Computed properties of Zr2MoCu (P4/mmm)

The starting structure is a calculated one from the Alexandria database (agm003177853).

How was it computed?
VASP relaxed the cell in r2SCAN, with PBE PAW potentials (Cu, Zr_sv, Mo_sv), a 500 eV cutoff, Gaussian smearing of 0.1 eV. A copy was also relaxed with PBEsol (Quantum ESPRESSO) and the machine-learned potential MACE-MPA-0.

Computing times, on virtual CPUs of a shared AMD EPYC server
Method | k-points | One run
r2SCAN (VASP) | 11×11×6 | not given
r2SCAN (GPAW) | 11×11×6 | 1.7 min on 8 CPUs
PBEsol (Quantum ESPRESSO) | 11×11×6 | not given
MGGAC (VASP) | 11×11×6 | not given
MACE-MPA-0 | n/a | under 1 s on 1 CPU
One run is the wall time to compute the 4-atom cell from scratch, at fixed geometry with those k-points, plus any analysis of its bands, orbitals and charges, which differs between methods.

The Fermi velocity is from interpolated bands, which at times puts it 10 to 20% too low. The density of states is a broadened average over interpolated bands, and can be 20% or more from the value at the Fermi level itself.

Where are the atoms?
data_Zr2MoCu
_symmetry_space_group_name_H-M 'P4/mmm'
_symmetry_Int_Tables_number 123
_cell_length_a 3.371
_cell_length_b 3.371
_cell_length_c 6.342
_cell_angle_alpha 90
_cell_angle_beta 90
_cell_angle_gamma 90
loop_
_atom_site_label
_atom_site_fract_x
_atom_site_fract_y
_atom_site_fract_z
Cu1 0.5 0.5 0.5
Zr1 0 0 0.2458
Mo1 0.5 0.5 0

What is known of its stability?
At 0 K, PBEsol finds no imaginary vibration at the zone centre.

What does the calculation predict?
Property | r2SCAN | PBEsol | MACE-MPA-0
Formation energy (eV/atom) | −0.098 | −0.111 | −0.111
Volume per atom (Å³) | 18.02 | 17.41 | 18.18
Bulk modulus (GPa) | n/a | n/a | 118
Density of states at E_F (states/eV per atom) | 0.86 | 0.87 | n/a
Highest phonon at Γ (cm⁻¹) | n/a | 230 | 170
Mean Fermi velocity (10⁵ m/s) | 3.8 | 3.7 | n/a

It has no band gap in r2SCAN, and the states at the Fermi level are mainly Zr d and Mo d. The force field EAM has no result, as it relaxes the parent to another structure.